Computed properties of YBiGa2O6 (R3)

This crystal was modelled from BiGaO3 (R3c) by replacing 50% of the Bi by Y in an ordered pattern.

Quantum ESPRESSO relaxed the cell in PBE, with SPMS 1.0 norm-conserving PBE pseudopotentials, cutoffs of 80 Ry for the orbitals and 320 Ry for the density, and Gaussian smearing of 0.02 eV. That geometry also served for the hybrid PBE0@PBE (GPAW). A copy was also relaxed with the machine-learned potential MACE-MPA-0.

Computing times, on virtual CPUs of a shared server
Method | k-points | One run
PBE (Quantum ESPRESSO) | 5×5×5 | 3.5 min on 6 CPUs
r2SCAN (VASP) | 5×5×5 | not given
PBE0@PBE (GPAW) | 3×3×3 | not given
MACE-MPA-0 | n/a | under 1 s on 1 CPU
One run is the wall time to compute the 10-atom cell from scratch, at fixed geometry with those k-points, plus any analysis of its bands, orbitals and charges, which differs between methods.

The PBE0@PBE k-mesh misses a band edge, which was reached by a step of 0.11 eV along the PBE bands. Spin-orbit coupling is left out of the properties listed below, though the crystal holds Bi.

The crystal is trigonal (R3). Its primitive cell in extended XYZ format, in Å:
10
Lattice="2.7594 1.5932 4.5944 -2.7594 1.5932 4.5944 0 -3.1863 4.5944" pbc="T T T"
O -1.586 -0.297 8.118
O 0.536 1.522 8.118
O 1.05 -1.225 8.118
O -1.234 1.196 5.816
O -0.419 -1.667 5.816
O 1.653 0.471 5.816
Ga 0 0 6.738
Ga 0 0 13.651
Y 0 0 2.977
Bi 0 0 9.889

Property | PBE | PBE0@PBE | MACE-MPA-0
Band gap (eV) | 2.84 | 4.73 | n/a
Formation energy (eV/atom) | −2.013 | n/a | −2.221
Volume per atom (Å³) | 12.12 | n/a | 12.21
Bulk modulus (GPa) | n/a | n/a | 123

In PBE the gap is indirect; the valence edge is mainly O p; the conduction edge is mainly Ga s and O p.

At 0 K, MACE-MPA-0 finds no imaginary vibration in a supercell of 80 atoms. Its PBE energy of mixing from BiGaO3 and YGaO3 in the R3c structure is +13 meV/atom.